Relaxed structures: AgNCO

In AgNCO, a fraction x of the Ag atoms was replaced by Cu. Every composition used one cell of 16 atoms with 4 of these sites, and the atoms and the lattice relaxed.

AgNCO (P21/m), relaxed in vdW-DF (SIESTA):
{"group": "P2_1/m", "cell": {"a": 4.046, "b": 6.192, "c": 5.856, "beta": 110.15}, "sites": [["Ag", "2a", 0, 0, 0], ["C", "2e", 0.1431, 0.25, 0.2859], ["N", "2e", 0.254, 0.25, 0.5071], ["O", "2e", 0.3702, 0.25, 0.7387]]}

CuAgN2C2O2 (P-1), relaxed in vdW-DF (SIESTA):
{"group": "P-1", "cell": {"a": 4.19, "b": 5.717, "c": 5.796, "alpha": 90.02, "beta": 90.01, "gamma": 111.45}, "sites": [["Ag", "1b", 0, 0, 0.5], ["C", "2i", 0.1442, 0.2883, 0.1976], ["Cu", "1a", 0, 0, 0], ["N", "2i", 0.2557, 0.5111, 0.2429], ["O", "2i", 0.373, 0.7456, 0.2873]]}

CuNCO (P21/m), relaxed in rev-vdW-DF2 (VASP) (doubtful):
{"group": "P2_1/m", "cell": {"a": 4.19, "b": 5.019, "c": 5.439, "beta": 112.61}, "sites": [["C", "2e", 0.1465, 0.75, 0.2929], ["Cu", "2a", 0, 0, 0], ["N", "2e", 0.2651, 0.75, 0.5299], ["O", "2e", 0.3888, 0.75, 0.7774]]}

CuNCO (P21/m), relaxed in vdW-DF (SIESTA):
{"group": "P2_1/m", "cell": {"a": 4.236, "b": 5.345, "c": 5.569, "beta": 112.35}, "sites": [["C", "2e", 0.1411, 0.75, 0.2824], ["Cu", "2a", 0, 0, 0], ["N", "2e", 0.2594, 0.75, 0.519], ["O", "2e", 0.3828, 0.75, 0.7658]]}
